Relaxed structures: SrFeO3

The amount of Ge in SrFeO3 was varied, by putting it in place of one Fe atom in cells of 40 and 20 atoms. In each cell the atoms and the lattice relaxed.

SrFeO3 (Pm-3m), spin-polarized, relaxed in LDA+U (GPAW):
{"group": "Pm-3m", "cell": {"a": 3.802}, "sites": [["Fe", "1b", 0.5, 0.5, 0.5], ["O", "3c", 0, 0.5, 0.5], ["Sr", "1a", 0, 0, 0]]}

SrFeO3 (Pm-3m), spin-polarized, relaxed in HSE12s (our DFT code):
{"group": "Pm-3m", "cell": {"a": 3.832}, "sites": [["Fe", "1b", 0.5, 0.5, 0.5], ["O", "3c", 0, 0.5, 0.5], ["Sr", "1a", 0, 0, 0]]}

Ge substituting for Fe in SrFeO3 (Pm-3m), 12.5% Ge, spin-polarized, relaxed in r2SCAN (our DFT code):
{"group": "Pm-3m", "cell": {"a": 7.658}, "sites": [["Fe", "1b", 0.5, 0.5, 0.5], ["Fe", "3c", 0, 0.5, 0.5], ["Fe", "3d", 0, 0, 0.5], ["Ge", "1a", 0, 0, 0], ["O", "6e", 0, 0, 0.2479], ["O", "6f", 0.2482, 0.5, 0.5], ["O", "12h", 0, 0.2531, 0.5], ["Sr", "8g", 0.2502, 0.2502, 0.2502]]}

Ge substituting for Fe in SrFeO3 (Pm-3m), 12.5% Ge, spin-polarized, relaxed in PBEsol (our DFT code):
{"group": "Pm-3m", "cell": {"a": 7.581}, "sites": [["Fe", "1b", 0.5, 0.5, 0.5], ["Fe", "3c", 0, 0.5, 0.5], ["Fe", "3d", 0, 0, 0.5], ["Ge", "1a", 0, 0, 0], ["O", "6e", 0, 0, 0.2501], ["O", "6f", 0.2503, 0.5, 0.5], ["O", "12h", 0, 0.2499, 0.5], ["Sr", "8g", 0.2514, 0.2514, 0.2514]]}

Ge substituting for Fe in SrFeO3 (Pm-3m), 12.5% Ge, spin-polarized, relaxed in r2SCAN+rVV10 (our DFT code):
{"group": "Pm-3m", "cell": {"a": 7.635}, "sites": [["Fe", "1b", 0.5, 0.5, 0.5], ["Fe", "3c", 0, 0.5, 0.5], ["Fe", "3d", 0, 0, 0.5], ["Ge", "1a", 0, 0, 0], ["O", "6e", 0, 0, 0.248], ["O", "6f", 0.2483, 0.5, 0.5], ["O", "12h", 0, 0.2529, 0.5], ["Sr", "8g", 0.2502, 0.2502, 0.2502]]}

Ge substituting for Fe in SrFeO3 (Pm-3m), 12.5% Ge, spin-polarized, relaxed in HSE06 (our DFT code):
{"group": "Pm-3m", "cell": {"a": 7.664}, "sites": [["Fe", "1b", 0.5, 0.5, 0.5], ["Fe", "3c", 0, 0.5, 0.5], ["Fe", "3d", 0, 0, 0.5], ["Ge", "1a", 0, 0, 0], ["O", "6e", 0, 0, 0.2475], ["O", "6f", 0.2461, 0.5, 0.5], ["O", "12h", 0, 0.2556, 0.5], ["Sr", "8g", 0.2495, 0.2495, 0.2495]]}

Ge substituting for Fe in SrFeO3 (Pm-3m), 12.5% Ge, spin-polarized, relaxed in HSE12s (our DFT code):
{"group": "Pm-3m", "cell": {"a": 7.651}, "sites": [["Fe", "1b", 0.5, 0.5, 0.5], ["Fe", "3c", 0, 0.5, 0.5], ["Fe", "3d", 0, 0, 0.5], ["Ge", "1a", 0, 0, 0], ["O", "6e", 0, 0, 0.2466], ["O", "6f", 0.2477, 0.5, 0.5], ["O", "12h", 0, 0.2548, 0.5], ["Sr", "8g", 0.2488, 0.2488, 0.2488]]}

Ge substituting for Fe in SrFeO3 (Pm-3m), 25% Ge, spin-polarized, relaxed in r2SCAN (our DFT code):
{"group": "Im-3m", "cell": {"a": 7.658}, "sites": [["Fe", "6b", 0, 0, 0.5], ["Ge", "2a", 0, 0, 0], ["O", "12d", 0, 0.25, 0.5], ["O", "12e", 0, 0, 0.2479], ["Sr", "8c", 0.25, 0.25, 0.25]]}

Ge substituting for Fe in SrFeO3 (Pm-3m), 25% Ge, spin-polarized, relaxed in PBEsol (our DFT code):
{"group": "Im-3m", "cell": {"a": 7.595}, "sites": [["Fe", "6b", 0, 0, 0.5], ["Ge", "2a", 0, 0, 0], ["O", "12d", 0, 0.25, 0.5], ["O", "12e", 0, 0, 0.2496], ["Sr", "8c", 0.25, 0.25, 0.25]]}

Ge substituting for Fe in SrFeO3 (Pm-3m), 25% Ge, spin-polarized, relaxed in r2SCAN+rVV10 (our DFT code):
{"group": "Im-3m", "cell": {"a": 7.635}, "sites": [["Fe", "6b", 0, 0, 0.5], ["Ge", "2a", 0, 0, 0], ["O", "12d", 0, 0.25, 0.5], ["O", "12e", 0, 0, 0.248], ["Sr", "8c", 0.25, 0.25, 0.25]]}

Ge substituting for Fe in SrFeO3 (Pm-3m), 25% Ge, spin-polarized, relaxed in HSE06 (our DFT code):
{"group": "Im-3m", "cell": {"a": 7.66}, "sites": [["Fe", "6b", 0, 0, 0.5], ["Ge", "2a", 0, 0, 0], ["O", "12d", 0, 0.25, 0.5], ["O", "12e", 0, 0, 0.2476], ["Sr", "8c", 0.25, 0.25, 0.25]]}

Ge substituting for Fe in SrFeO3 (Pm-3m), 25% Ge, spin-polarized, relaxed in HSE12s (our DFT code):
{"group": "Im-3m", "cell": {"a": 7.644}, "sites": [["Fe", "6b", 0, 0, 0.5], ["Ge", "2a", 0, 0, 0], ["O", "12d", 0, 0.25, 0.5], ["O", "12e", 0, 0, 0.2467], ["Sr", "8c", 0.25, 0.25, 0.25]]}
